Relaxed structures: Al8C3N4

In Al8C3N4, one Al atom in 24 (next to 1 N) was replaced by As or In. All runs used one cell of 45 atoms, in which the atoms and the lattice relaxed.

As substituting for Al (next to 1 N) in Al8C3N4 (R-3m), 1 in 24, relaxed in r2SCAN:
45
Lattice="0.0197 -5.5951 0.0379 4.8356 -2.8146 -0.0379 1.387 0.8008 18.5708" pbc="T T T"
C 3.115 -5.832 0.257
C 1.362 -2.796 0.257
Al 1.58 -4.694 1.001
Al 4.636 -4.739 1.061
Al 3.069 -2.025 1.061
N 1.467 -4.76 2.876
N 4.67 -4.739 2.915
N 3.086 -1.995 2.915
Al 3.081 -5.696 3.518
Al 1.463 -2.894 3.518
Al 4.696 -2.895 3.512
N 3.098 -5.683 5.379
N 1.482 -2.885 5.379
N 4.714 -2.885 5.364
Al 4.72 -4.753 5.991
Al 1.508 -4.736 6.042
Al 3.099 -1.946 5.991
C 1.53 -4.723 8.012
C 4.745 -4.736 7.965
C 3.127 -1.933 7.965
Al 4.736 -2.872 8.294
Al 3.138 -5.665 8.361
Al 1.518 -2.859 8.361
Al 1.551 -4.711 10.208
Al 4.773 -4.711 10.165
Al 3.162 -1.921 10.165
C 3.167 -5.65 10.56
C 4.764 -2.856 10.572
C 1.545 -2.842 10.56
Al 3.191 -5.635 12.518
Al 1.571 -2.828 12.518
Al 4.79 -2.841 12.546
N 1.63 -4.666 13.18
N 4.8 -4.736 13.175
N 3.154 -1.885 13.175
Al 4.817 -4.755 15.028
Al 1.665 -4.645 15.027
Al 3.146 -1.86 15.028
N 4.877 -2.791 15.366
N 3.187 -5.634 15.784
N 1.57 -2.832 15.784
As 4.715 -2.884 17.245
Al 6.143 -5.705 17.662
Al 2.987 -0.237 17.662
C 6.14 -2.062 18.523

As substituting for Al (next to 1 N) in Al8C3N4 (R-3m), 1 in 24, relaxed in PBEsol:
45
Lattice="0.0208 -5.5999 0.0368 4.8393 -2.818 -0.0368 1.3945 0.8051 18.586" pbc="T T T"
C 3.123 -5.827 0.245
C 1.375 -2.8 0.245
Al 1.584 -4.697 1.002
Al 4.649 -4.733 1.061
Al 3.085 -2.025 1.061
N 1.474 -4.761 2.882
N 4.68 -4.743 2.922
N 3.093 -1.994 2.922
Al 3.088 -5.699 3.519
Al 1.468 -2.894 3.519
Al 4.705 -2.896 3.516
N 3.104 -5.687 5.386
N 1.487 -2.886 5.386
N 4.721 -2.886 5.374
Al 4.727 -4.756 5.995
Al 1.514 -4.738 6.046
Al 3.105 -1.946 5.995
C 1.536 -4.725 8.019
C 4.752 -4.739 7.972
C 3.132 -1.933 7.972
Al 4.742 -2.874 8.3
Al 3.144 -5.67 8.367
Al 1.522 -2.861 8.367
Al 1.554 -4.714 10.218
Al 4.779 -4.713 10.176
Al 3.168 -1.922 10.176
C 3.172 -5.655 10.567
C 4.769 -2.858 10.583
C 1.549 -2.844 10.567
Al 3.196 -5.641 12.529
Al 1.573 -2.83 12.529
Al 4.795 -2.844 12.561
N 1.632 -4.67 13.187
N 4.806 -4.739 13.181
N 3.159 -1.886 13.181
Al 4.823 -4.757 15.04
Al 1.666 -4.65 15.041
Al 3.152 -1.862 15.04
N 4.875 -2.797 15.383
N 3.195 -5.635 15.792
N 1.578 -2.833 15.792
As 4.708 -2.894 17.282
Al 6.153 -5.709 17.669
Al 2.993 -0.234 17.669
C 6.154 -2.059 18.546

In substituting for Al (next to 1 N) in Al8C3N4 (R-3m), 1 in 24, relaxed in r2SCAN:
45
Lattice="0 -5.5854 0 4.8371 -2.7927 0 1.6124 0.9309 18.63" pbc="T T T"
C 3.225 -5.657 0.107
C 0.062 -5.549 0.107
C 1.55 -2.757 0.107
Al 1.633 -4.642 1.058
Al 4.816 -4.642 1.058
Al 3.225 -1.886 1.058
N 1.615 -4.653 2.893
N 4.834 -4.653 2.893
N 3.225 -1.865 2.893
Al 3.225 -5.586 3.554
Al 1.612 -2.792 3.554
Al 4.838 -2.792 3.554
N 3.225 -5.586 5.387
N 1.612 -2.792 5.387
N 4.838 -2.792 5.387
Al 1.613 -4.654 6.067
Al 4.837 -4.655 6.067
Al 3.224 -1.862 6.067
C 1.612 -4.655 8.011
C 4.837 -4.654 8.011
C 3.225 -1.862 8.011
Al 3.225 -5.585 8.383
Al 1.612 -2.793 8.383
Al 4.837 -2.793 8.37
Al 1.609 -4.657 10.214
Al 4.837 -4.65 10.214
Al 3.229 -1.864 10.214
C 3.225 -5.585 10.581
C 1.612 -2.793 10.581
C 4.837 -2.793 10.614
Al 3.225 -5.585 12.516
Al 1.612 -2.793 12.516
Al 4.837 -2.793 12.559
N 4.837 -4.686 13.217
N 1.64 -4.639 13.217
N 3.197 -1.846 13.217
Al 4.837 -4.692 15.048
Al 1.645 -4.636 15.048
Al 3.192 -1.843 15.048
N 4.837 -2.793 15.496
N 3.225 -5.585 15.817
N 1.612 -2.793 15.817
In 4.837 -2.793 17.532
Al 3.225 -5.585 17.7
Al 1.612 -2.793 17.7

In substituting for Al (next to 1 N) in Al8C3N4 (R-3m), 1 in 24, relaxed in PBEsol:
45
Lattice="0 -5.5894 0 4.8405 -2.7947 0 1.6136 0.9316 18.6501" pbc="T T T"
C 3.227 -5.659 0.107
C 0.06 -5.555 0.107
C 1.553 -2.76 0.107
Al 1.639 -4.643 1.06
Al 4.815 -4.643 1.06
Al 3.227 -1.893 1.06
N 1.616 -4.656 2.904
N 4.838 -4.656 2.904
N 3.227 -1.866 2.904
Al 3.227 -5.59 3.555
Al 1.613 -2.794 3.555
Al 4.841 -2.794 3.556
N 3.227 -5.59 5.399
N 1.613 -2.794 5.399
N 4.841 -2.794 5.399
Al 1.614 -4.657 6.069
Al 4.841 -4.658 6.069
Al 3.227 -1.863 6.069
C 1.613 -4.658 8.02
C 4.84 -4.657 8.02
C 3.228 -1.863 8.02
Al 3.227 -5.589 8.391
Al 1.613 -2.795 8.391
Al 4.841 -2.795 8.377
Al 1.609 -4.66 10.227
Al 4.841 -4.653 10.227
Al 3.231 -1.866 10.227
C 3.227 -5.589 10.591
C 1.614 -2.795 10.591
C 4.841 -2.795 10.628
Al 3.227 -5.589 12.534
Al 1.614 -2.795 12.534
Al 4.841 -2.795 12.581
N 4.841 -4.689 13.226
N 1.641 -4.642 13.226
N 3.2 -1.847 13.226
Al 4.841 -4.698 15.067
Al 1.649 -4.637 15.067
Al 3.192 -1.843 15.067
N 4.841 -2.795 15.503
N 3.227 -5.589 15.826
N 1.614 -2.795 15.826
In 4.841 -2.795 17.545
Al 3.227 -5.589 17.716
Al 1.614 -2.795 17.716
